Relaxed structures: TaMo2

Films of TaMo2 with (100) faces were cut to different thicknesses. Each has the bulk's composition, and bare surfaces. The in-plane lattice was held at the bulk's, and all atoms relaxed.

The (100) surface of TaMo2 (Fmmm), 4.8 Å film, relaxed in r2SCAN (VASP):
9
Lattice="4.5872 0 0 -2.2936 6.7089 0 0 0 16.1738" pbc="T T F"
Ta 2.294 0 6.595
Mo 0 2.585 6.633
Mo 2.294 4.124 6.633
Ta 0 0 8.087
Mo 2.294 2.134 8.087
Mo 0 4.575 8.087
Mo 0 2.585 9.541
Mo 2.294 4.124 9.541
Ta 2.294 0 9.579

The (100) surface of TaMo2 (Fmmm), 6.3 Å film, relaxed in r2SCAN (VASP):
12
Lattice="4.5872 0 0 -2.2936 6.7089 0 0 0 17.7606" pbc="T T F"
Ta 2.294 0 6.497
Mo 0 2.211 6.709
Mo 2.294 4.498 6.709
Mo 2.294 2.289 7.982
Mo 0 4.42 7.982
Ta 0 0 8.092
Ta 2.294 0 9.669
Mo 0 2.289 9.778
Mo 2.294 4.42 9.778
Mo 2.294 2.211 11.052
Mo 0 4.498 11.052
Ta 0 0 11.263

The (100) surface of TaMo2 (Fmmm), 7.9 Å film, relaxed in r2SCAN (VASP):
15
Lattice="4.5872 0 0 -2.2936 6.7089 0 0 0 19.3475" pbc="T T F"
Ta 2.294 0 6.527
Mo 0 2.122 6.665
Mo 2.294 4.587 6.665
Mo 2.294 2.269 8.027
Mo 0 4.44 8.027
Ta 0 0 8.088
Ta 2.294 0 9.674
Mo 0 2.3 9.674
Mo 2.294 4.409 9.674
Ta 0 0 11.259
Mo 2.294 2.269 11.321
Mo 0 4.44 11.321
Mo 0 2.122 12.683
Mo 2.294 4.587 12.683
Ta 2.294 0 12.821
